Relaxed structures: PbZrO3

Biaxial strain was applied to PbZrO3 in the (100) plane. Positive strain is tensile. The atoms and the rest of the lattice relaxed, so that the only stress is the imposed one.

PbZrO3 (Amm2), unstable to distortion according to a learned potential, relaxed in PBEsol (Quantum ESPRESSO):
{"group": "Amm2", "cell": {"a": 4.115, "b": 5.861, "c": 5.996}, "sites": [["O", "2a", 0, 0, 0.5582], ["O", "4e", 0.5, 0.2337, 0.7957], ["Pb", "2a", 0, 0, 0.9498], ["Zr", "2b", 0.5, 0, 0.5077]]}

PbZrO3 (Amm2), -3% biaxial strain in the (100) plane, relaxed in PBEsol (Quantum ESPRESSO):
{"group": "Amm2", "cell": {"a": 4.202, "b": 5.685, "c": 5.817}, "sites": [["O", "2a", 0, 0, 0.5501], ["O", "4e", 0.5, 0.2308, 0.7945], ["Pb", "2a", 0, 0, 0.9567], ["Zr", "2b", 0.5, 0, 0.5111]]}

PbZrO3 (Amm2), -1.5% biaxial strain in the (100) plane, relaxed in PBEsol (Quantum ESPRESSO):
{"group": "Amm2", "cell": {"a": 4.159, "b": 5.773, "c": 5.907}, "sites": [["O", "2a", 0, 0, 0.5542], ["O", "4e", 0.5, 0.2323, 0.7949], ["Pb", "2a", 0, 0, 0.9531], ["Zr", "2b", 0.5, 0, 0.5099]]}

PbZrO3 (Amm2), +1.5% biaxial strain in the (100) plane, relaxed in PBEsol (Quantum ESPRESSO):
{"group": "Amm2", "cell": {"a": 4.071, "b": 5.949, "c": 6.087}, "sites": [["O", "2a", 0, 0, 0.5623], ["O", "4e", 0.5, 0.2351, 0.7971], ["Pb", "2a", 0, 0, 0.946], ["Zr", "2b", 0.5, 0, 0.5044]]}

PbZrO3 (Amm2), +3% biaxial strain in the (100) plane, relaxed in PBEsol (Quantum ESPRESSO):
{"group": "Amm2", "cell": {"a": 4.027, "b": 6.037, "c": 6.177}, "sites": [["O", "2a", 0, 0, 0.5664], ["O", "4e", 0.5, 0.2367, 0.7989], ["Pb", "2a", 0, 0, 0.9424], ["Zr", "2b", 0.5, 0, 0.5004]]}

PbZrO3 (Amm2), +3% biaxial strain in the (100) plane, other dimensions held, relaxed in PBEsol (Quantum ESPRESSO):
{"group": "Amm2", "cell": {"a": 4.115, "b": 6.037, "c": 6.177}, "sites": [["O", "2a", 0, 0, 0.5624], ["O", "4e", 0.5, 0.2366, 0.801], ["Pb", "2a", 0, 0, 0.939], ["Zr", "2b", 0.5, 0, 0.5036]]}
